Relaxed structures: CoCrSi2

Films of CoCrSi2 with (001) faces were cut to different thicknesses. Each has the bulk's composition, and bare surfaces. The in-plane lattice was held at the bulk's, and all atoms relaxed.

CoCrSi2 (P21), spin-polarized, relaxed in PBEsol:
{"group": "P2_1", "cell": {"a": 4.512, "b": 4.404, "c": 4.519, "beta": 90.29}, "sites": [["Co", "2a", 0.1078, 0.3616, 0.8612], ["Cr", "2a", 0.4008, 0.1382, 0.375], ["Si", "2a", 0.0847, 0.8438, 0.6606], ["Si", "2a", 0.4079, 0.6564, 0.1393]]}

The (001) surface of CoCrSi2 (P21), 4.5 Å film, spin-polarized, relaxed in PBEsol:
8
Lattice="4.4037 0 0 0 4.5125 0 0 0 16.389" pbc="T T F"
Cr 2.838 1.659 6.575
Si 3.752 3.91 6.764
Si 0.658 1.833 7.404
Co 1.56 4.015 7.607
Co 3.762 0.543 8.782
Si 2.86 2.725 8.986
Si 1.55 0.649 9.625
Cr 0.636 2.9 9.814

The (001) surface of CoCrSi2 (P21), 9.0 Å film, spin-polarized, relaxed in PBEsol:
16
Lattice="4.4037 0 0 0 4.5125 0 0 0 20.9076" pbc="T T F"
Cr 2.863 1.66 6.528
Si 3.75 3.924 6.754
Si 0.69 1.859 7.464
Co 1.548 4.044 7.622
Co 3.799 0.535 8.834
Si 2.857 2.717 8.863
Si 1.513 0.417 9.736
Cr 0.593 2.732 9.867
Cr 2.795 1.85 11.041
Si 3.715 4.165 11.172
Si 0.655 1.865 12.045
Co 1.598 4.046 12.074
Co 3.75 0.538 13.285
Si 2.892 2.722 13.443
Si 1.548 0.658 14.153
Cr 0.662 2.922 14.38

The (001) surface of CoCrSi2 (P21), 13.6 Å film, spin-polarized, relaxed in PBEsol:
24
Lattice="4.4037 0 0 0 4.5125 0 0 0 25.4262" pbc="T T F"
Cr 2.865 1.656 6.521
Si 3.753 3.92 6.747
Si 0.693 1.861 7.47
Co 1.55 4.043 7.62
Co 3.798 0.535 8.824
Si 2.86 2.717 8.857
Si 1.507 0.42 9.734
Cr 0.593 2.73 9.877
Cr 2.809 1.845 11.028
Si 3.72 4.173 11.18
Si 0.684 1.885 12.081
Co 1.591 4.071 12.081
Co 3.793 0.534 13.345
Si 2.886 2.72 13.345
Si 1.518 0.431 14.246
Cr 0.607 2.76 14.398
Cr 2.795 1.875 15.549
Si 3.709 4.185 15.692
Si 0.659 1.887 16.569
Co 1.596 4.07 16.602
Co 3.752 0.562 17.806
Si 2.895 2.744 17.956
Si 1.551 0.685 18.679
Cr 0.663 2.949 18.905
